Ba2PSbTe6 (Fm-3m)

Ba2PSbTe6 was built from Ba2BiSbS6 (Fm-3m; itself made from Ba2BiSbO6 by substitution) by replacing Bi by Sc, then replacing Sc by P, then replacing S by Te.

Method
VASP relaxed the cell in LDA, with PBE PAW potentials (P, Sb, Te, Ba_sv), a 520 eV cutoff, Gaussian smearing of 0.1 eV. A copy was also relaxed with the machine-learned potential MACE-MPA-0.

Computing times, on virtual CPUs of a shared server
Method | k-points | One run
LDA (VASP) | 6×6×6 | not given
rSCAN (GPAW) | 6×6×6 | 3.2 min on 8 CPUs
MACE-MPA-0 | n/a | under 1 s on 1 CPU
One run is the wall time to compute the 10-atom cell from scratch, at fixed geometry with those k-points, plus any analysis of its bands, orbitals and charges, which differs between methods.

A machine-learned potential finds that this structure, once disturbed, distorts and gains at least 164 meV per atom. The density of states is a broadened average over interpolated bands, and can be 20% or more from the value at the Fermi level itself. The formation energy's elemental references include orthorhombic P.

Properties
Property | LDA | MACE-MPA-0
Formation energy (eV/atom) | −0.528 | −0.524
Volume per atom (Å³) | 33.25 | 36.42
Density of states at E_F (states/eV per atom) | 0.68 | n/a

It has no band gap in LDA, and the states at the Fermi level are mainly Te p.

Stability
At 0 K, MACE-MPA-0 finds it unstable, with imaginary vibration at the zone centre (down to 116i cm⁻¹).

Structure
The crystal is cubic (Fm-3m). Its primitive cell in extended XYZ format, in Å:
10
Lattice="0 5.4984 5.4984 5.4984 0 5.4984 5.4984 5.4984 0" pbc="T T T"
Te 5.498 8.128 5.498
Te 5.498 2.869 5.498
Te 8.128 5.498 5.498
Te 5.498 5.498 8.128
Te 5.498 5.498 2.869
Te 2.869 5.498 5.498
Sb 0 0 0
Ba 8.248 8.248 8.248
Ba 2.749 2.749 2.749
P 5.498 5.498 5.498